Relaxed structures: VB

A uniaxial stress strained VB along [010]. Positive strain is tensile. The atoms and the rest of the lattice relaxed, so that the only stress is the imposed one.

VB (Cmcm), relaxed in AM05 (VASP):
{"group": "Cmcm", "cell": {"a": 3.012, "b": 7.973, "c": 2.948}, "sites": [["B", "4c", 0, 0.437, 0.75], ["V", "4c", 0, 0.1476, 0.75]]}

VB (Cmcm), relaxed in LAK (VASP):
{"group": "Cmcm", "cell": {"a": 3.062, "b": 8.066, "c": 2.975}, "sites": [["B", "4c", 0, 0.4381, 0.75], ["V", "4c", 0, 0.1479, 0.75]]}

VB (Cmcm), relaxed in HISS (our DFT code):
{"group": "Cmcm", "cell": {"a": 2.989, "b": 7.914, "c": 2.933}, "sites": [["B", "4c", 0, 0.4362, 0.75], ["V", "4c", 0, 0.1484, 0.75]]}

VB (Cmcm), relaxed in WC (SIESTA):
{"group": "Cmcm", "cell": {"a": 3.029, "b": 8.001, "c": 2.96}, "sites": [["B", "4c", 0, 0.4363, 0.75], ["V", "4c", 0, 0.1476, 0.75]]}

VB (Cmcm), -0.8% uniaxial strain along [010], relaxed in r2SCAN (our DFT code):
{"group": "Cmcm", "cell": {"a": 3.035, "b": 7.941, "c": 2.959}, "sites": [["B", "4c", 0, 0.437, 0.75], ["V", "4c", 0, 0.1475, 0.75]]}

VB (Cmcm), -0.8% uniaxial strain along [010], relaxed in PBEsol (our DFT code):
{"group": "Cmcm", "cell": {"a": 3.02, "b": 7.907, "c": 2.949}, "sites": [["B", "4c", 0, 0.4368, 0.75], ["V", "4c", 0, 0.1475, 0.75]]}

VB (Cmcm), -0.8% uniaxial strain along [010], relaxed in LAK (VASP):
{"group": "Cmcm", "cell": {"a": 3.068, "b": 8.002, "c": 2.976}, "sites": [["B", "4c", 0, 0.4377, 0.75], ["V", "4c", 0, 0.1478, 0.75]]}

VB (Cmcm), -0.8% uniaxial strain along [010], relaxed in HSE06 (our DFT code):
{"group": "Cmcm", "cell": {"a": 3.014, "b": 7.887, "c": 2.946}, "sites": [["B", "4c", 0, 0.4361, 0.75], ["V", "4c", 0, 0.1479, 0.75]]}

VB (Cmcm), -0.8% uniaxial strain along [010], relaxed in HISS (our DFT code):
{"group": "Cmcm", "cell": {"a": 2.995, "b": 7.851, "c": 2.934}, "sites": [["B", "4c", 0, 0.436, 0.75], ["V", "4c", 0, 0.1482, 0.75]]}

VB (Cmcm), -1.6% uniaxial strain along [010], relaxed in r2SCAN (our DFT code):
{"group": "Cmcm", "cell": {"a": 3.041, "b": 7.877, "c": 2.961}, "sites": [["B", "4c", 0, 0.4367, 0.75], ["V", "4c", 0, 0.1474, 0.75]]}

VB (Cmcm), -1.6% uniaxial strain along [010], relaxed in PBEsol (our DFT code):
{"group": "Cmcm", "cell": {"a": 3.026, "b": 7.843, "c": 2.95}, "sites": [["B", "4c", 0, 0.4365, 0.75], ["V", "4c", 0, 0.1473, 0.75]]}

VB (Cmcm), -1.6% uniaxial strain along [010], relaxed in LAK (VASP):
{"group": "Cmcm", "cell": {"a": 3.073, "b": 7.937, "c": 2.978}, "sites": [["B", "4c", 0, 0.4374, 0.75], ["V", "4c", 0, 0.1475, 0.75]]}

VB (Cmcm), -1.6% uniaxial strain along [010], relaxed in HSE06 (our DFT code):
{"group": "Cmcm", "cell": {"a": 3.019, "b": 7.824, "c": 2.948}, "sites": [["B", "4c", 0, 0.4358, 0.75], ["V", "4c", 0, 0.1477, 0.75]]}

VB (Cmcm), -1.6% uniaxial strain along [010], relaxed in HISS (our DFT code):
{"group": "Cmcm", "cell": {"a": 3.0, "b": 7.788, "c": 2.935}, "sites": [["B", "4c", 0, 0.4358, 0.75], ["V", "4c", 0, 0.148, 0.75]]}

VB (Cmcm), -2.4% uniaxial strain along [010], relaxed in r2SCAN (our DFT code):
{"group": "Cmcm", "cell": {"a": 3.047, "b": 7.813, "c": 2.962}, "sites": [["B", "4c", 0, 0.4365, 0.75], ["V", "4c", 0, 0.1472, 0.75]]}

VB (Cmcm), -2.4% uniaxial strain along [010], relaxed in PBEsol (our DFT code):
{"group": "Cmcm", "cell": {"a": 3.032, "b": 7.78, "c": 2.952}, "sites": [["B", "4c", 0, 0.4363, 0.75], ["V", "4c", 0, 0.1471, 0.75]]}

VB (Cmcm), -2.4% uniaxial strain along [010], relaxed in AM05 (VASP):
{"group": "Cmcm", "cell": {"a": 3.029, "b": 7.781, "c": 2.953}, "sites": [["B", "4c", 0, 0.4363, 0.75], ["V", "4c", 0, 0.1472, 0.75]]}

VB (Cmcm), -2.4% uniaxial strain along [010], relaxed in LAK (VASP):
{"group": "Cmcm", "cell": {"a": 3.079, "b": 7.873, "c": 2.98}, "sites": [["B", "4c", 0, 0.4371, 0.75], ["V", "4c", 0, 0.1472, 0.75]]}

VB (Cmcm), -2.4% uniaxial strain along [010], relaxed in HSE06 (our DFT code):
{"group": "Cmcm", "cell": {"a": 3.025, "b": 7.76, "c": 2.949}, "sites": [["B", "4c", 0, 0.4356, 0.75], ["V", "4c", 0, 0.1475, 0.75]]}

VB (Cmcm), -2.4% uniaxial strain along [010], relaxed in HISS (our DFT code):
{"group": "Cmcm", "cell": {"a": 3.006, "b": 7.724, "c": 2.937}, "sites": [["B", "4c", 0, 0.4355, 0.75], ["V", "4c", 0, 0.1478, 0.75]]}

VB (Cmcm), -2.4% uniaxial strain along [010], relaxed in WC (SIESTA):
{"group": "Cmcm", "cell": {"a": 3.047, "b": 7.809, "c": 2.965}, "sites": [["B", "4c", 0, 0.4355, 0.75], ["V", "4c", 0, 0.1471, 0.75]]}

VB (Cmcm), -2.4% uniaxial strain along [010], other dimensions held, relaxed in r2SCAN (our DFT code):
{"group": "Cmcm", "cell": {"a": 3.03, "b": 7.813, "c": 2.957}, "sites": [["B", "4c", 0, 0.4365, 0.75], ["V", "4c", 0, 0.1474, 0.75]]}

VB (Cmcm), -2.4% uniaxial strain along [010], other dimensions held, relaxed in PBEsol (our DFT code):
{"group": "Cmcm", "cell": {"a": 3.014, "b": 7.78, "c": 2.947}, "sites": [["B", "4c", 0, 0.4363, 0.75], ["V", "4c", 0, 0.1473, 0.75]]}

VB (Cmcm), -2.4% uniaxial strain along [010], other dimensions held, relaxed in LAK (VASP):
{"group": "Cmcm", "cell": {"a": 3.062, "b": 7.873, "c": 2.975}, "sites": [["B", "4c", 0, 0.4371, 0.75], ["V", "4c", 0, 0.1473, 0.75]]}

VB (Cmcm), -2.4% uniaxial strain along [010], other dimensions held, relaxed in HSE06 (our DFT code):
{"group": "Cmcm", "cell": {"a": 3.008, "b": 7.76, "c": 2.945}, "sites": [["B", "4c", 0, 0.4356, 0.75], ["V", "4c", 0, 0.1477, 0.75]]}

VB (Cmcm), -2.4% uniaxial strain along [010], other dimensions held, relaxed in HISS (our DFT code):
{"group": "Cmcm", "cell": {"a": 2.989, "b": 7.724, "c": 2.933}, "sites": [["B", "4c", 0, 0.4356, 0.75], ["V", "4c", 0, 0.148, 0.75]]}
